Computed properties of YLuP2 (P4/mmm)

This crystal was modelled from YSe (Fm-3m) by replacing 50% of the Y by Lu in an ordered pattern, then replacing Se by P.

The DFT code relaxed the cell in PBE, with the DFT code's soft PAW datasets, plane waves to 420 eV, Gaussian smearing of 0.1 eV. A copy was also relaxed with the machine-learned potential MACE-MPA-0 and r2SCAN.

Computing times, on virtual CPUs of a shared Intel Xeon (Granite Rapids) server
Method | k-points | One run
PBE | 9×9×6 | 24 s on 1 CPU
r2SCAN | 9×9×6 | 19 s on 1 CPU
HSEsol | 5×5×4 | 1.8 min on 1 CPU
MACE-MPA-0 | n/a | under 1 s on 1 CPU
One run is the wall time to compute the 4-atom cell from scratch, at fixed geometry with those k-points, plus any analysis of its bands, orbitals and charges, which differs between methods.

The density of states is a broadened average over interpolated bands, and can be 20% or more from the value at the Fermi level itself. The formation energy's elemental references include orthorhombic P.

Property | PBE | MACE-MPA-0 | r2SCAN
Formation energy (eV/atom) | −1.618 | −1.609 | −1.840
Volume per atom (Å³) | 21.95 | 21.88 | 22.00
Bulk modulus (GPa) | 87 | 96 | 92
Density of states at E_F (states/eV per atom) | 0.09 | n/a | 0.07
Shear modulus (GPa) | 63 | 64 | 68
Debye temperature from elasticity (K) | 375 | 380 | 391
Highest phonon at Γ (cm⁻¹) | 295 | 282 | n/a

It has no band gap in PBE, and the states at the Fermi level are mainly P p, Y d and Lu d.

At 0 K, PBE finds no imaginary vibration at the zone centre.

data_YLuP2
_symmetry_space_group_name_H-M 'P4/mmm'
_symmetry_Int_Tables_number 123
_cell_length_a 3.96
_cell_length_b 3.96
_cell_length_c 5.599
_cell_angle_alpha 90
_cell_angle_beta 90
_cell_angle_gamma 90
loop_
_atom_site_label
_atom_site_fract_x
_atom_site_fract_y
_atom_site_fract_z
P1 0 0 0
P2 0.5 0.5 0.5
Lu1 0 0 0.5
Y1 0.5 0.5 0